Relaxed structures: WPCl

In WPCl, every Cl atom was replaced by F, Br or I. Each began in the structure of WPCl, and the atoms and the lattice relaxed within its symmetry.

WPBr (P-6m2), held on the lattice of WPCl, relaxed in PBE+D3(BJ) (VASP):
{"group": "P-6m2", "cell": {"a": 3.01, "c": 12.938}, "sites": [["Br", "2i", "2/3", "1/3", 0.347], ["P", "2g", 0, 0, 0.1352], ["W", "1b", 0, 0, 0.5], ["W", "1e", "2/3", "1/3", 0]]}
